Relaxed structures: Ir3Ge4

In Ir3Ge4, every Ir atom was replaced by Ni or Ru. Each began in the structure of Ir3Ge4, and the atoms and the lattice relaxed within its symmetry.

Ni3Ge4 (R-3m), relaxed in PBEsol (VASP):
{"group": "R-3m", "cell": {"a": 3.74, "c": 24.649}, "sites": [["Ge", "6c", 0, 0, 0.1984], ["Ge", "6c", 0, 0, 0.38], ["Ni", "3a", 0, 0, 0], ["Ni", "6c", 0, 0, 0.0974]]}

Ru3Ge4 (R-3m), unstable to distortion according to a learned potential, relaxed in PBEsol (VASP):
{"group": "R-3m", "cell": {"a": 3.692, "c": 28.281}, "sites": [["Ge", "6c", 0, 0, 0.1933], ["Ge", "6c", 0, 0, 0.3802], ["Ru", "3a", 0, 0, 0], ["Ru", "6c", 0, 0, 0.0994]]}

Ni3Ge4 (R-3m), held on the lattice of Ir3Ge4, relaxed in r2SCAN (VASP):
{"group": "R-3m", "cell": {"a": 3.856, "c": 27.216}, "sites": [["Ge", "6c", 0, 0, 0.1976], ["Ge", "6c", 0, 0, 0.3792], ["Ni", "3a", 0, 0, 0], ["Ni", "6c", 0, 0, 0.0969]]}

Ni3Ge4 (R-3m), held on the lattice of Ir3Ge4, relaxed in PBEsol (VASP):
{"group": "R-3m", "cell": {"a": 3.846, "c": 27.114}, "sites": [["Ge", "6c", 0, 0, 0.1987], ["Ge", "6c", 0, 0, 0.379], ["Ni", "3a", 0, 0, 0], ["Ni", "6c", 0, 0, 0.0962]]}
